Relaxed structures: PdP2

The amount of Ag in PdP2 was varied, by putting it in place of one Pd atom in cells of 24 and 12 atoms. In each cell the atoms and the lattice relaxed.

Ag substituting for Pd in PdP2 (Pa-3), 12.5% Ag, relaxed in r2SCAN (VASP):
{"group": "R-3", "cell": {"a": 8.162, "c": 20.04}, "sites": [["Ag", "3a", 0, 0, 0], ["P", "6c", 0, 0, 0.1958], ["P", "6c", 0, 0, 0.3041], ["P", "18f", 0.0213, 0.7605, 0.5652], ["P", "18f", 0.0226, 0.7546, 0.067], ["Pd", "3b", 0, 0, 0.5], ["Pd", "9d", 0, 0.5, 0.5], ["Pd", "9e", 0, 0.5, 0]]}

Ag substituting for Pd in PdP2 (Pa-3), 12.5% Ag, relaxed in PBEsol (VASP):
{"group": "R-3", "cell": {"a": 8.092, "c": 19.894}, "sites": [["Ag", "3a", 0, 0, 0], ["P", "6c", 0, 0, 0.195], ["P", "6c", 0, 0, 0.3049], ["P", "18f", 0.0188, 0.7592, 0.5649], ["P", "18f", 0.0203, 0.7537, 0.0667], ["Pd", "3b", 0, 0, 0.5], ["Pd", "9d", 0, 0.5, 0.5], ["Pd", "9e", 0, 0.5, 0]]}

Ag substituting for Pd in PdP2 (Pa-3), 25% Ag, relaxed in r2SCAN (VASP):
{"group": "R-3", "cell": {"a": 8.178, "c": 10.127}, "sites": [["Ag", "3a", 0, 0, 0], ["P", "6c", 0, 0, 0.3922], ["P", "18f", 0.0214, 0.2676, 0.8661], ["Pd", "9e", 0, 0.5, 0]]}

Ag substituting for Pd in PdP2 (Pa-3), 25% Ag, relaxed in PBEsol (VASP):
{"group": "R-3", "cell": {"a": 8.096, "c": 10.064}, "sites": [["Ag", "3a", 0, 0, 0], ["P", "6c", 0, 0, 0.3907], ["P", "18f", 0.0183, 0.2658, 0.8666], ["Pd", "9e", 0, 0.5, 0]]}
